Relaxed structures: Hf3TiC4

Films of Hf3TiC4 with (11-20) faces were cut to different thicknesses. Each has the bulk's composition, and bare surfaces. Indices refer to the conventional cell of the ordered crystal (R-3m). On the cubic axes of the simpler crystal in which Ti and Hf aren't told apart, (11-20) is of the type {110}. The in-plane lattice was held at the bulk's, and all atoms relaxed.

Hf3TiC4 (R-3m), relaxed in LDA (VASP):
{"group": "R-3m", "cell": {"a": 3.191, "c": 31.143}, "sites": [["C", "6c", 0, 0, 0.1281], ["C", "6c", 0, 0, 0.3761], ["Hf", "3a", 0, 0, 0], ["Hf", "6c", 0, 0, 0.2478], ["Ti", "3b", 0, 0, 0.5]]}

The (11-20) surface of Hf3TiC4 (R-3m), 4.8 Å film, relaxed in LDA (VASP):
24
Lattice="10.5432 0 0 -0.966 5.4425 0 0 0 16.1913" pbc="T T F"
C 9.074 0.66 6.526
C 0.503 4.782 6.526
Hf 2.46 1.391 6.579
C 6.099 1.961 6.577
Hf -0.483 2.721 6.574
C 3.478 3.481 6.577
Hf 7.117 4.052 6.579
Ti 5.272 0 6.72
Hf 0 0 8.096
C 3.858 0.73 8.096
Hf 7.624 1.333 8.096
C 0.983 2.056 8.096
Ti 4.789 2.721 8.096
C 8.594 3.386 8.096
Hf 1.954 4.11 8.096
C 5.719 4.712 8.096
Ti 5.272 0 9.471
Hf 2.46 1.391 9.612
C 6.099 1.961 9.614
Hf -0.483 2.721 9.617
C 3.478 3.481 9.614
Hf 7.117 4.052 9.612
C 9.074 0.66 9.666
C 0.503 4.782 9.666

The (11-20) surface of Hf3TiC4 (R-3m), 6.4 Å film, relaxed in LDA (VASP):
32
Lattice="10.5432 0 0 -0.966 5.4425 0 0 0 17.787" pbc="T T F"
C 9.07 0.662 6.563
Hf 2.471 1.362 6.591
Hf -0.483 2.721 6.58
Hf 7.107 4.08 6.591
C 0.507 4.78 6.563
C 6.087 1.947 6.652
C 3.491 3.495 6.652
Ti 5.272 0 6.81
Hf 0 0 7.993
C 3.858 0.719 8.044
Hf 7.63 1.345 8.028
C 0.981 2.047 7.975
Ti 4.789 2.721 7.985
C 8.597 3.396 7.975
Hf 1.947 4.098 8.028
C 5.719 4.724 8.044
C 6.202 2.003 9.743
C 3.375 3.44 9.743
Ti 5.272 0 9.801
C 9.08 0.675 9.812
Hf 2.43 1.377 9.759
Hf -0.483 2.721 9.794
Hf 7.147 4.066 9.759
C 0.498 4.768 9.812
Ti 4.789 2.721 10.977
C 3.974 0.774 11.135
C 5.604 4.669 11.135
Hf 0 0 11.207
Hf 7.59 1.359 11.196
C 0.99 2.059 11.224
C 8.588 3.383 11.224
Hf 1.988 4.084 11.196

The (11-20) surface of Hf3TiC4 (R-3m), 8.0 Å film, relaxed in LDA (VASP):
40
Lattice="10.5432 0 0 -0.966 5.4425 0 0 0 19.3826" pbc="T T F"
C 9.045 0.661 6.505
C 0.532 4.781 6.505
Hf 2.508 1.362 6.595
C 6.044 1.954 6.603
Hf -0.483 2.721 6.558
C 3.533 3.488 6.603
Hf 7.069 4.08 6.595
Ti 5.272 0 6.795
Hf 0 0 8.032
C 0.985 2.048 7.987
C 8.592 3.395 7.987
C 3.883 0.705 8.104
Hf 7.618 1.353 8.074
Ti 4.789 2.721 8.138
Hf 1.959 4.089 8.074
C 5.694 4.738 8.104
Ti 5.272 0 9.691
C 9.092 0.678 9.691
Hf 2.434 1.374 9.691
C 6.159 2.022 9.691
Hf -0.483 2.721 9.691
C 3.418 3.42 9.691
Hf 7.143 4.068 9.691
C 0.485 4.764 9.691
Ti 4.789 2.721 11.244
C 3.883 0.705 11.279
Hf 7.618 1.353 11.309
Hf 1.959 4.089 11.309
C 5.694 4.738 11.279
Hf 0 0 11.35
C 0.985 2.048 11.395
C 8.592 3.395 11.395
Ti 5.272 0 12.588
Hf 2.508 1.362 12.787
C 6.044 1.954 12.78
Hf -0.483 2.721 12.825
C 3.533 3.488 12.78
Hf 7.069 4.08 12.787
C 9.045 0.661 12.878
C 0.532 4.781 12.878
